Relaxed structures: SrPd2Ge2

In SrPd2Ge2 at 8 GPa, every Sr atom was replaced by Ca, Ba, La or Ce. Each began in the structure of SrPd2Ge2, and the atoms and the lattice relaxed at 8 GPa within its symmetry.

SrPd2Ge2 (I4/mmm), at 8 GPa, relaxed in r2SCAN (VASP):
{"group": "I4/mmm", "cell": {"a": 4.284, "c": 10.059}, "sites": [["Ge", "4e", 0, 0, 0.3749], ["Pd", "4d", 0, 0.5, 0.25], ["Sr", "2a", 0, 0, 0]]}

SrPd2Ge2 (I4/mmm), at 8 GPa, relaxed in PBEsol (SIESTA):
{"group": "I4/mmm", "cell": {"a": 4.266, "c": 10.011}, "sites": [["Ge", "4e", 0, 0, 0.3756], ["Pd", "4d", 0, 0.5, 0.25], ["Sr", "2a", 0, 0, 0]]}

CaPd2Ge2 (I4/mmm), at 8 GPa, relaxed in r2SCAN (VASP):
{"group": "I4/mmm", "cell": {"a": 4.162, "c": 10.093}, "sites": [["Ca", "2a", 0, 0, 0], ["Ge", "4e", 0, 0, 0.3807], ["Pd", "4d", 0, 0.5, 0.25]]}

CaPd2Ge2 (I4/mmm), at 8 GPa, relaxed in LDA (VASP):
{"group": "I4/mmm", "cell": {"a": 4.088, "c": 10.018}, "sites": [["Ca", "2a", 0, 0, 0], ["Ge", "4e", 0, 0, 0.3816], ["Pd", "4d", 0, 0.5, 0.25]]}

BaPd2Ge2 (I4/mmm), at 8 GPa, relaxed in r2SCAN (VASP) (doubtful):
{"group": "I4/mmm", "cell": {"a": 4.384, "c": 10.305}, "sites": [["Ba", "2a", 0, 0, 0], ["Ge", "4e", 0, 0, 0.3667], ["Pd", "4d", 0, 0.5, 0.25]]}

BaPd2Ge2 (I4/mmm), at 8 GPa, relaxed in LDA (VASP):
{"group": "I4/mmm", "cell": {"a": 4.304, "c": 10.165}, "sites": [["Ba", "2a", 0, 0, 0], ["Ge", "4e", 0, 0, 0.3686], ["Pd", "4d", 0, 0.5, 0.25]]}

LaPd2Ge2 (I4/mmm), at 8 GPa, relaxed in r2SCAN (VASP) (doubtful):
{"group": "I4/mmm", "cell": {"a": 4.287, "c": 9.968}, "sites": [["Ge", "4e", 0, 0, 0.3779], ["La", "2a", 0, 0, 0], ["Pd", "4d", 0, 0.5, 0.25]]}

LaPd2Ge2 (I4/mmm), at 8 GPa, relaxed in PBEsol (SIESTA):
{"group": "I4/mmm", "cell": {"a": 4.261, "c": 9.951}, "sites": [["Ge", "4e", 0, 0, 0.378], ["La", "2a", 0, 0, 0], ["Pd", "4d", 0, 0.5, 0.25]]}

CePd2Ge2 (I4/mmm), at 8 GPa, relaxed in r2SCAN (VASP) (doubtful):
{"group": "I4/mmm", "cell": {"a": 4.185, "c": 10.065}, "sites": [["Ce", "2a", 0, 0, 0], ["Ge", "4e", 0, 0, 0.3819], ["Pd", "4d", 0, 0.5, 0.25]]}

CePd2Ge2 (I4/mmm), at 8 GPa, relaxed in LDA (VASP):
{"group": "I4/mmm", "cell": {"a": 4.102, "c": 10.042}, "sites": [["Ce", "2a", 0, 0, 0], ["Ge", "4e", 0, 0, 0.383], ["Pd", "4d", 0, 0.5, 0.25]]}
